Crystal record: MgInAlSe2S2 (C2)

MgInAlSe2S2 was derived from MgInAlSe4 (I-4) by replacing 50% of the Se by S in an ordered pattern.

Structure relaxed by r2SCAN in our DFT code. Also run on that structure: the hybrid HSE06 (our DFT code). Relaxed separately: PBEsol (our DFT code) and the machine-learned potential PET-OMAD-S.

Computing times, on virtual CPUs of a shared AMD EPYC server
Method | k-points | One run
r2SCAN (our DFT code) | 6×6×6 | 1.7 min on 1 CPU
PBEsol (our DFT code) | 6×6×6 | 66 s on 1 CPU
r2SCAN+D4 (our DFT code) | 6×6×6 | 52 s on 1 CPU
HLE17 (VASP) | 6×6×6 | not given
HSE03 (our DFT code) | 4×4×4 | 56 s on 2 CPUs
HSE06 (our DFT code) | 4×4×4 | 62 s on 2 CPUs
PET-OMAD-S | n/a | under 1 s on 1 CPU
One run is the wall time to compute the 7-atom cell from scratch, at fixed geometry with those k-points, plus any analysis of its bands, orbitals and charges, which differs between methods.

The formation energy's elemental references include the S8 molecule.

{"space_group": "C2 (No. 5)", "abc_angstrom": [8.142, 10.611, 5.784], "angles": [90, 133.85, 90], "sites": [["Mg", "2a", 0, 0.9909, 0], ["Al", "2b", 0, 0.2547, 0.5], ["S", "4c", 0.2678, 0.8631, 0.0337], ["Se", "4c", 0.248, 0.1394, 0.492], ["In", "2a", 0, 0.4994, 0]]}

Mg has 2 S at 2.46 and 2 Se at 2.59 Å; Al has 2 S at 2.26 and 2 Se at 2.39 Å; In has 2 S at 2.49 and 2 Se at 2.59 Å.

Property | Method and value
Band gap (eV) | r2SCAN gives 2.57, HSE06 gives 3.05, PBEsol gives 2.08
Formation energy (eV/atom) | r2SCAN gives −1.139, PBEsol gives −0.921, PET-OMAD-S gives −0.914
Volume per atom (Å³) | r2SCAN gives 25.74, PBEsol gives 25.06, PET-OMAD-S gives 25.01
Mean static permittivity | r2SCAN gives 7.9, PBEsol gives 8.7
Bulk modulus (GPa) | PBEsol gives 33, PET-OMAD-S gives 33
Harmonic-mean electron mass (m_e) | r2SCAN gives 0.273, PBEsol gives 0.233

In r2SCAN the valence edge is mainly Se p.

At 0 K, r2SCAN finds no imaginary vibration at the zone centre.